Relaxed structures: Ni3Sn2S2

One point defect at a time was put into Ni3Sn2S2: S vacancy; Sn-on-S antisite. The perfect cell has 28 atoms. Its lattice was held, and the atoms relaxed.

A neutral S vacancy in Ni3Sn2S2 (R-3m), 28-atom cell, relaxed in PBE (VASP):
{"group": "R3m", "cell": {"a": 11.109, "c": 13.219}, "sites": [["Ni", "9b", 0.0787, 0.1575, 0.6625], ["Ni", "9b", 0.1721, 0.0861, 0.3285], ["Ni", "18c", 0.0852, 0.4151, 0.6678], ["S", "3a", 0, 0, 0.2218], ["S", "9b", 0.0014, 0.5007, 0.7774], ["S", "9b", 0.0022, 0.5011, 0.221], ["Sn", "3a", 0, 0, 0.0165], ["Sn", "3a", 0, 0, 0.4977], ["Sn", "9b", 0.0225, 0.5113, 0.4997], ["Sn", "9b", 0.1714, 0.3427, 0.3369]]}

A neutral Sn-on-S antisite in Ni3Sn2S2 (R-3m), 28-atom cell, relaxed in PBE (VASP):
{"group": "R3m", "cell": {"a": 11.109, "c": 13.219}, "sites": [["Ni", "9b", 0.0823, 0.1645, 0.6537], ["Ni", "9b", 0.1712, 0.0856, 0.3305], ["Ni", "18c", 0.0835, 0.4125, 0.6707], ["S", "3a", 0, 0, 0.2256], ["S", "9b", 0.0007, 0.5004, 0.7787], ["S", "9b", 0.1706, 0.3412, 0.551], ["Sn", "3a", 0, 0, 0.0187], ["Sn", "3a", 0, 0, 0.4946], ["Sn", "3a", 0, 0, 0.8025], ["Sn", "9b", 0.0074, 0.5037, 0.5006], ["Sn", "9b", 0.1694, 0.3388, 0.3302]]}
